Cubic Ca2AgO6I from first principles

Ca2AgO6I was built from Ba2AgO6I (Fm-3m) by replacing Ba by Ca.

Method
We optimised the atoms and lattice with plane-wave PBEsol in VASP, keeping the symmetry. We then ran the hybrid HSE06 (VASP) on the result. For comparison we relaxed it with the machine-learned potential MACE-MPA-0.

Computing times, on virtual CPUs of a shared server
Method | k-points | One run
PBEsol (VASP) | 6×6×6 | 2.4 min on 1 CPU
r2SCAN (VASP) | 6×6×6 | 11 min on 2 CPUs
HSE06 (VASP) | 3×3×3 | 8.7 min on 4 CPUs
MACE-MPA-0 | n/a | under 1 s on 1 CPU
One run is the wall time to compute the 10-atom cell from scratch, at fixed geometry with those k-points, plus any analysis of its bands, orbitals and charges, which differs between methods.

A machine-learned potential finds that this structure, once disturbed, distorts and gains at least 230 meV per atom. Spin-orbit coupling is left out of the properties listed below, though the crystal holds I. The formation energy's elemental references include the I2 molecule.

Properties
Method | Band gap (eV) | Formation energy (eV/atom) | Volume per atom (Å³) | Highest TO phonon at Γ (cm⁻¹)
PBEsol | 0.00 | −1.411 | 13.59 | 632
HSE06 | 0.40 | n/a | n/a | n/a
MACE-MPA-0 | n/a | −1.433 | 13.97 | 671

It has no band gap in PBEsol.

Stability
At 0 K, PBEsol finds it unstable, with imaginary vibration at the zone centre (down to 234i cm⁻¹).

Structure
{"space_group": "Fm-3m (No. 225)", "abc_angstrom": [8.161, 8.161, 8.161], "angles": [90, 90, 90], "sites": [["O", "24e", 0, 0, 0.2335], ["Ag", "4b", 0, 0, 0.5], ["I", "4a", 0, 0, 0], ["Ca", "8c", 0.25, 0.25, 0.25]]}

Ag has 6 O at 2.18 Å; I has 6 O at 1.91 Å.